Computed properties of Ge2Sc2SeTe4 (Cm)

Ge2Sc2SeTe4 was modelled from Ge2Sb2SeTe4 (Cm; itself made from Ge2Sb2Te5 by substitution) by replacing Sb by Sc.

The geometry is from PBEsol (VASP, 500 eV cutoff) under symmetry constraints. Values from the machine-learned potential MACE-MPA-0 follow a separate relaxation.

Computing times, on virtual CPUs of a shared server
Method | k-points | One run
PBEsol (VASP) | 6×6×4 | 5 min on 2 CPUs
MACE-MPA-0 | n/a | under 1 s on 1 CPU
One run is the wall time to compute the 9-atom cell from scratch, at fixed geometry with those k-points, plus any analysis of its bands, orbitals and charges, which differs between methods.

In a related crystal, the band gap still moved on a denser k-mesh. Spin-orbit coupling is left out of the properties listed below, though the crystal holds Te.

The crystal is monoclinic (Cm). Its primitive cell in extended XYZ format, in Å:
9
Lattice="-1.2768 2.5967 -6.4337 1.1075 -2.6733 -6.4337 -5.8228 -2.6345 6.3965" pbc="T T T"
Ge -0.151 -0.069 -6.328
Ge -1.09 -0.493 -2.394
Se -0.028 -0.013 -0.066
Sc -2.287 -1.035 1.193
Sc -3.727 -1.686 -7.788
Te -3.539 -1.601 -1.334
Te -4.626 -2.093 2.489
Te -1.35 -0.611 -9.036
Te -2.478 -1.121 -5.163

Sc has 1 Se at 2.78 to 2.81 and 5 Te at 2.84 to 2.96 Å.

At 0 K, MACE-MPA-0 finds it unstable, with imaginary vibration at the zone centre (down to 64i cm⁻¹).

Band gap (eV): PBEsol gives 0.60
Formation energy (eV/atom): PBEsol gives −0.723, MACE-MPA-0 gives −0.725
Volume per atom (Å³): PBEsol gives 26.81, MACE-MPA-0 gives 28.26

In PBEsol the gap is direct; the valence edge is mainly Te p and Ge s; the conduction edge is mainly Sc d. GLLB-SC in the program GPAW has no result, as it didn't converge within the allowed steps.